Relaxed structures: CGe2Si5

Shear strain was applied to CGe2Si5 between [110] and [001]. The strain is the decrease of the right angle between them, in hundredths of a radian. Indices refer to the conventional cell of the ordered crystal (I-42m). Only the atoms relaxed in the strained cells.

CGe2Si5 (I-42m), relaxed in HISS (our DFT code):
{"group": "I-42m", "cell": {"a": 5.193, "c": 10.313}, "sites": [["C", "2b", 0, 0, 0.5], ["Ge", "4d", 0, 0.5, 0.25], ["Si", "2a", 0, 0, 0], ["Si", "8i", 0.2134, 0.2134, 0.3889]]}

CGe2Si5 (I-42m), relaxed in LDA (CP2K):
{"group": "I-42m", "cell": {"a": 5.167, "c": 10.237}, "sites": [["C", "2b", 0, 0, 0.5], ["Ge", "4d", 0, 0.5, 0.25], ["Si", "2a", 0, 0, 0], ["Si", "8i", 0.2134, 0.2134, 0.3887]]}

CGe2Si5 (I-42m), +0.75% shear strain between [110] and [001], relaxed in HSE06 (our DFT code):
{"group": "Cm", "cell": {"a": 7.377, "b": 7.377, "c": 6.335, "beta": 125.17}, "sites": [["C", "2a", 0.4999, 0, 0], ["Ge", "4b", 0.4994, 0.2503, 0.5], ["Si", "2a", 0, 0, 0], ["Si", "2a", 0.1029, 0.5, 0.7781], ["Si", "2a", 0.1764, 0, 0.7783], ["Si", "4b", 0.111, 0.2867, 0.2218]]}

CGe2Si5 (I-42m), +0.75% shear strain between [110] and [001], relaxed in PBEsol (our DFT code):
{"group": "Cm", "cell": {"a": 7.373, "b": 7.373, "c": 6.326, "beta": 125.21}, "sites": [["C", "2a", 0.5, 0, 0], ["Ge", "4b", 0.4993, 0.2503, 0.5], ["Si", "2a", 0.0001, 0, 0], ["Si", "2a", 0.1027, 0.5, 0.7781], ["Si", "2a", 0.1767, 0, 0.7784], ["Si", "4b", 0.111, 0.287, 0.2218]]}

CGe2Si5 (I-42m), +0.75% shear strain between [110] and [001], relaxed in r2SCAN (our DFT code):
{"group": "Cm", "cell": {"a": 7.384, "b": 7.384, "c": 6.339, "beta": 125.19}, "sites": [["C", "2a", 0.5, 0, 0], ["Ge", "4b", 0.4994, 0.2503, 0.5], ["Si", "2a", 0, 0, 0], ["Si", "2a", 0.1031, 0.5, 0.7773], ["Si", "2a", 0.1753, 0, 0.7775], ["Si", "4b", 0.1114, 0.286, 0.2226]]}

CGe2Si5 (I-42m), +0.75% shear strain between [110] and [001], relaxed in HISS (our DFT code):
{"group": "Cm", "cell": {"a": 7.344, "b": 7.344, "c": 6.308, "beta": 125.16}, "sites": [["C", "2a", 0.4999, 0, 0], ["Ge", "4b", 0.4994, 0.2503, 0.5], ["Si", "2a", 0, 0, 0], ["Si", "2a", 0.1028, 0.5, 0.7777], ["Si", "2a", 0.1761, 0, 0.778], ["Si", "4b", 0.1112, 0.2866, 0.2221]]}

CGe2Si5 (I-42m), +0.75% shear strain between [110] and [001], relaxed in LDA (CP2K):
{"group": "Cm", "cell": {"a": 7.308, "b": 7.308, "c": 6.267, "beta": 125.24}, "sites": [["C", "2a", 0.5, 0, 0], ["Ge", "4b", 0.4994, 0.2503, 0.5], ["Si", "2a", 0.0001, 0, 0], ["Si", "2a", 0.1026, 0.5, 0.7772], ["Si", "2a", 0.1759, 0, 0.7775], ["Si", "4b", 0.1114, 0.2866, 0.2227]]}

CGe2Si5 (I-42m), +1.5% shear strain between [110] and [001], relaxed in HSE06 (our DFT code):
{"group": "Cm", "cell": {"a": 7.377, "b": 7.377, "c": 6.313, "beta": 124.89}, "sites": [["C", "2a", 0.4999, 0, 0], ["Ge", "4b", 0.4988, 0.2506, 0.5], ["Si", "2a", 0.0001, 0, 0], ["Si", "2a", 0.1033, 0.5, 0.778], ["Si", "2a", 0.177, 0, 0.7785], ["Si", "4b", 0.1111, 0.2867, 0.2218]]}

CGe2Si5 (I-42m), +1.5% shear strain between [110] and [001], relaxed in PBEsol (our DFT code):
{"group": "Cm", "cell": {"a": 7.373, "b": 7.373, "c": 6.303, "beta": 124.93}, "sites": [["C", "2a", 0.4999, 0, 0], ["Ge", "4b", 0.4987, 0.2506, 0.5], ["Si", "2a", 0.0001, 0, 0], ["Si", "2a", 0.1032, 0.5, 0.7779], ["Si", "2a", 0.1774, 0, 0.7785], ["Si", "4b", 0.111, 0.287, 0.2217]]}

CGe2Si5 (I-42m), +1.5% shear strain between [110] and [001], relaxed in r2SCAN (our DFT code):
{"group": "Cm", "cell": {"a": 7.384, "b": 7.384, "c": 6.316, "beta": 124.9}, "sites": [["C", "2a", 0.4999, 0, 0], ["Ge", "4b", 0.4988, 0.2505, 0.5], ["Si", "2a", 0.0001, 0, 0], ["Si", "2a", 0.1035, 0.5, 0.7771], ["Si", "2a", 0.1759, 0, 0.7776], ["Si", "4b", 0.1115, 0.286, 0.2226]]}

CGe2Si5 (I-42m), +1.5% shear strain between [110] and [001], relaxed in HISS (our DFT code):
{"group": "Cm", "cell": {"a": 7.344, "b": 7.344, "c": 6.286, "beta": 124.88}, "sites": [["C", "2a", 0.4999, 0, 0], ["Ge", "4b", 0.4988, 0.2506, 0.5], ["Si", "2a", 0.0001, 0, 0], ["Si", "2a", 0.1032, 0.5, 0.7776], ["Si", "2a", 0.1766, 0, 0.7781], ["Si", "4b", 0.1113, 0.2866, 0.2221]]}

CGe2Si5 (I-42m), +1.5% shear strain between [110] and [001], relaxed in LDA (CP2K):
{"group": "Cm", "cell": {"a": 7.308, "b": 7.308, "c": 6.244, "beta": 124.95}, "sites": [["C", "2a", 0.4999, 0, 0], ["Ge", "4b", 0.4987, 0.2506, 0.5], ["Si", "2a", 0.0001, 0, 0], ["Si", "2a", 0.103, 0.5, 0.777], ["Si", "2a", 0.1765, 0, 0.7776], ["Si", "4b", 0.1115, 0.2866, 0.2226]]}

CGe2Si5 (I-42m), +2.25% shear strain between [110] and [001], relaxed in HSE06 (our DFT code):
{"group": "Cm", "cell": {"a": 7.377, "b": 7.377, "c": 6.29, "beta": 124.6}, "sites": [["C", "2a", 0.4998, 0, 0.0001], ["Ge", "4b", 0.4982, 0.2509, 0.5001], ["Si", "2a", 0.0001, 0, 0], ["Si", "2a", 0.1037, 0.5, 0.7778], ["Si", "2a", 0.1776, 0, 0.7785], ["Si", "4b", 0.1112, 0.2867, 0.2217]]}

CGe2Si5 (I-42m), +2.25% shear strain between [110] and [001], relaxed in PBEsol (our DFT code):
{"group": "Cm", "cell": {"a": 7.373, "b": 7.373, "c": 6.281, "beta": 124.64}, "sites": [["C", "2a", 0.4999, 0, 0.0001], ["Ge", "4b", 0.498, 0.251, 0.5001], ["Si", "2a", 0.0002, 0, 0], ["Si", "2a", 0.1037, 0.5, 0.7778], ["Si", "2a", 0.1781, 0, 0.7786], ["Si", "4b", 0.1111, 0.2869, 0.2217]]}

CGe2Si5 (I-42m), +2.25% shear strain between [110] and [001], relaxed in r2SCAN (our DFT code):
{"group": "Cm", "cell": {"a": 7.384, "b": 7.384, "c": 6.294, "beta": 124.62}, "sites": [["C", "2a", 0.4999, 0, 0.0001], ["Ge", "4b", 0.4982, 0.2508, 0.5001], ["Si", "2a", 0.0001, 0, 0], ["Si", "2a", 0.1039, 0.5, 0.777], ["Si", "2a", 0.1765, 0, 0.7777], ["Si", "4b", 0.1116, 0.286, 0.2225]]}

CGe2Si5 (I-42m), +2.25% shear strain between [110] and [001], relaxed in HISS (our DFT code):
{"group": "Cm", "cell": {"a": 7.344, "b": 7.344, "c": 6.264, "beta": 124.59}, "sites": [["C", "2a", 0.4998, 0, 0.0001], ["Ge", "4b", 0.4983, 0.2508, 0.5001], ["Si", "2a", 0.0001, 0, 0], ["Si", "2a", 0.1036, 0.5, 0.7774], ["Si", "2a", 0.1772, 0, 0.7782], ["Si", "4b", 0.1114, 0.2866, 0.2221]]}

CGe2Si5 (I-42m), +2.25% shear strain between [110] and [001], relaxed in LDA (CP2K):
{"group": "Cm", "cell": {"a": 7.308, "b": 7.308, "c": 6.222, "beta": 124.66}, "sites": [["C", "2a", 0.4999, 0, 0.0001], ["Ge", "4b", 0.4981, 0.2509, 0.5001], ["Si", "2a", 0.0001, 0, 0], ["Si", "2a", 0.1035, 0.5, 0.7768], ["Si", "2a", 0.1771, 0, 0.7777], ["Si", "4b", 0.1115, 0.2866, 0.2226]]}
